Tetragonal MnNiCoPd from first principles

This crystal was built from MnFeCoPd (P4mm; itself made from MnFe3 by substitution) by replacing Fe by Ni.

Method
PBEsol: plane-wave DFT (VASP), gave the structure
r2SCAN: meta-GGA DFT (VASP), at the PBEsol geometry

Computing times, on virtual CPUs of a shared server
Method | k-points | One run
PBEsol (VASP) | 13×13×6 | 2.4 min on 1 CPU
r2SCAN (VASP) | 13×13×6 | 6 min on 2 CPUs
One run is the wall time to compute the 4-atom cell from scratch, at fixed geometry with those k-points, plus any analysis of its bands, orbitals and charges, which differs between methods.

The formation energy's elemental references include antiferromagnetic fcc Mn. The plasma energy is the unscreened one, from the bands' slopes on the Fermi surface, which was sampled on a fine grid of its own, and not on the k-mesh. It is not the plasmon's energy, which is shifted by transitions between bands. Among metals that have been measured, Drude fits to optical data mostly come within 10% of such values for simple and noble metals. They are up to about 40% lower for transition metals and their compounds, and lower still for strongly correlated ones. The mean over directions is a root mean square. Bulk MnNiCoPd was computed with parallel spins. At its relaxed geometry under PBEsol, the lower of two antiparallel starts ends within 15 meV per magnetic atom, so the true order is left open.

Structure
The crystal is tetragonal (P4mm). Its primitive cell in fractional coordinates:
a, b, c = 2.643, 2.643, 7.019 Å; α, β, γ = 90°, 90°, 90°
Mn 0.5 0.5 0.4826
Ni 0 0 0.2407
Co 0.5 0.5 0.0186
Pd 0 0 0.758

Properties
Method | Formation energy (eV/atom) | Spin moment per atom (μB) | Volume per atom (Å³) | Drude plasma energy (mean over directions), in eV
PBEsol | 0.065 | 1.61 | 12.26 | 5.33
r2SCAN | n/a | 1.72 | n/a | n/a

It has no band gap in PBEsol, and the states at the Fermi level are mainly Co d and Ni d. The machine-learned potential MACE-MPA-0 has no result, as it relaxes the parent to another structure.

Stability
In PBEsol it is unstable against its elements.